Relaxed structures: InAlN2

In InAlN2, one Al atom in 8 (site 2 of 2) was replaced by Si, Zn or Cd. All runs used one cell of 32 atoms, in which the atoms and the lattice relaxed.

Si substituting for Al (site 2 of 2) in InAlN2 (P3m1), 1 in 8, relaxed in PBEsol (VASP):
{"group": "P3m1", "cell": {"a": 6.609, "c": 10.928}, "sites": [["Al", "1b", "1/3", "2/3", 0.9908], ["Al", "3d", 0.0071, 0.5035, 0.7669], ["Al", "3d", 0.3376, 0.1688, 0.9884], ["In", "1a", 0, 0, 0.2395], ["In", "1b", "1/3", "2/3", 0.513], ["In", "3d", 0.3323, 0.1662, 0.5143], ["In", "3d", 0.5004, 0.0008, 0.2391], ["N", "1a", 0, 0, 0.4349], ["N", "1a", 0, 0, 0.9306], ["N", "1b", "1/3", "2/3", 0.1604], ["N", "1b", "1/3", "2/3", 0.7166], ["N", "3d", 0.0001, 0.5, 0.938], ["N", "3d", 0.312, 0.156, 0.7213], ["N", "3d", 0.332, 0.166, 0.1581], ["N", "3d", 0.5004, 0.0008, 0.4358], ["Si", "1a", 0, 0, 0.7687]]}

Zn substituting for Al (site 2 of 2) in InAlN2 (P3m1), 1 in 8, spin-polarized, relaxed in PBEsol (VASP):
{"group": "P3m1", "cell": {"a": 6.642, "c": 10.851}, "sites": [["Al", "1b", "1/3", "2/3", 0.9857], ["Al", "3d", 0.3322, 0.1661, 0.9867], ["Al", "3d", 0.5018, 0.0036, 0.7644], ["In", "1a", 0, 0, 0.2381], ["In", "1b", "1/3", "2/3", 0.5169], ["In", "3d", 0.0007, 0.5004, 0.239], ["In", "3d", 0.3339, 0.1669, 0.5174], ["N", "1a", 0, 0, 0.4358], ["N", "1a", 0, 0, 0.9497], ["N", "1b", "1/3", "2/3", 0.1602], ["N", "1b", "1/3", "2/3", 0.7168], ["N", "3d", 0, 0.5, 0.9393], ["N", "3d", 0.0007, 0.5003, 0.4353], ["N", "3d", 0.3347, 0.1673, 0.1617], ["N", "3d", 0.3507, 0.1754, 0.7139], ["Zn", "1a", 0, 0, 0.7632]]}

Cd substituting for Al (site 2 of 2) in InAlN2 (P3m1), 1 in 8, spin-polarized, relaxed in PBEsol (VASP):
{"group": "P3m1", "cell": {"a": 6.696, "c": 10.879}, "sites": [["Al", "1b", "1/3", "2/3", 0.9857], ["Al", "3d", 0.3354, 0.1677, 0.9908], ["Al", "3d", 0.5028, 0.0055, 0.7643], ["Cd", "1a", 0, 0, 0.7578], ["In", "1a", 0, 0, 0.2372], ["In", "1b", "1/3", "2/3", 0.5174], ["In", "3d", 0.0027, 0.5014, 0.2389], ["In", "3d", 0.3363, 0.1682, 0.5131], ["N", "1a", 0, 0, 0.4364], ["N", "1a", 0, 0, 0.9617], ["N", "1b", "1/3", "2/3", 0.1596], ["N", "1b", "1/3", "2/3", 0.7181], ["N", "3d", 0.0034, 0.5017, 0.435], ["N", "3d", 0.3362, 0.1681, 0.1645], ["N", "3d", 0.3698, 0.1849, 0.7091], ["N", "3d", 0.5005, 0.0009, 0.9397]]}
